Magnetic moments of Sr3Ni6P2Sb4 (Immm)

The starting structure is that of SrNi2P2 (Immm), with the P on one of its sites replaced by Sb.

Method
VASP relaxed the atoms and the lattice in PBE, with PBE PAW potentials (P, Ni_pv, Sr_sv, Sb), a 520 eV cutoff, Gaussian smearing of 0.1 eV and 7×7×7 k-points along the computed cell's own vectors. The spins are collinear and spin–orbit coupling is left out, so no moment has an orbital part. An atom's moment is the part within a sphere round it, so the atoms' moments needn't add up to the cell's.

Computing times, on virtual CPUs of a shared server
Method | k-points | Work | Runs | Total CPU time
PBE (VASP) | 7×7×7 | 1 cell of 15 atoms, relaxed | 6 | 6.9 h
A total includes any relaxation, mostly from another method's geometry, and further runs for band edges, spin states, other properties or references, whose cells and meshes can differ.

The PBE formation energy is against the pure elements, each relaxed by the same method, and has no fitted corrections. In a test on known compounds, such values lay typically 0.05 eV per atom from measured enthalpies, and over 0.18 in one case of ten. It doesn't show whether the crystal is stable against other compounds.

Results
Property | Method and value
Net spin moment of the 15-atom cell | PBE gives 0.00 μB
Formation energy | PBE gives −0.624 eV/atom
Volume | PBE gives 19.50 Å³ per atom

In PBE the state given has no atom with a moment of 0.1 μB or more, and no gap or one of under 0.1 eV. Its spins started with sizes of 1.5 μB on Ni. The crystal was first relaxed from a start with parallel spins, and two other patterns of signs were then tried at that geometry. Both ended with much the same moments as the first. An order that wasn't tried may lie lower. The relaxation kept the symmetry of the atoms and their starting spins. Any distortions of under 0.02 Å were then averaged out.

Structure
The crystal is orthorhombic (Immm). Its 15-atom cell in POSCAR format:
Sr3Ni6P2Sb4
1.0
4.2205 0 0
-2.1102 5.327 6.5055
2.1102 -5.327 6.5055
P Ni Sr Sb
2 6 3 4
Direct
0.3892 0.3892 0.6108
0.6108 0.6108 0.3892
0.7303 0.5961 0.1354
0.7856 0.2856 0.7144
0.2144 0.7144 0.2856
0.2697 0.1354 0.5961
0.2697 0.4039 0.8646
0.7303 0.8646 0.4039
0 0.3353 0.3353
0 0.6647 0.6647
0 0 0
0.6511 0.3244 0.0222
0.3489 0.6756 0.9778
0.6511 0.9778 0.6756
0.3489 0.0222 0.3244

Spin moments in μB, in the same order of atoms:
PBE: 0.00 0.00 0.00 0.00 0.00 0.00 0.00 0.00 0.00 0.00 0.00 0.00 0.00 0.00 0.00